Relaxed structures: Zr2CN

A uniaxial stress strained Zr2CN along [11-20]. Positive strain is tensile. Indices refer to the conventional cell of the ordered crystal (R-3m). On the cubic axes of the simpler crystal in which C and N aren't told apart, [11-20] is of the type <110>. The atoms and the rest of the lattice relaxed, so that the only stress is the imposed one.

Zr2CN (R-3m), -0.75% uniaxial strain along [11-20], relaxed in PBEsol (VASP):
{"group": "C2/m", "cell": {"a": 5.662, "b": 3.24, "c": 5.662, "beta": 109.41}, "sites": [["C", "2a", 0, 0, 0], ["N", "2d", 0, 0.5, 0.5], ["Zr", "4i", 0.2496, 0.5, 0.2482]]}

Zr2CN (R-3m), -1.5% uniaxial strain along [11-20], relaxed in PBEsol (VASP):
{"group": "C2/m", "cell": {"a": 5.671, "b": 3.215, "c": 5.671, "beta": 109.34}, "sites": [["C", "2a", 0, 0, 0], ["N", "2d", 0, 0.5, 0.5], ["Zr", "4i", 0.2498, 0.5, 0.2481]]}

Zr2CN (R-3m), -2.25% uniaxial strain along [11-20], relaxed in PBEsol (VASP):
{"group": "C2/m", "cell": {"a": 5.679, "b": 3.191, "c": 5.68, "beta": 109.27}, "sites": [["C", "2a", 0, 0, 0], ["N", "2d", 0, 0.5, 0.5], ["Zr", "4i", 0.25, 0, 0.752]]}

Zr2CN (R-3m), -2.25% uniaxial strain along [11-20], other dimensions held, relaxed in PBEsol (VASP):
{"group": "C2/m", "cell": {"a": 5.654, "b": 3.191, "c": 5.654, "beta": 109.47}, "sites": [["C", "2a", 0, 0, 0], ["N", "2d", 0, 0.5, 0.5], ["Zr", "4i", 0.2499, 0, 0.7517]]}
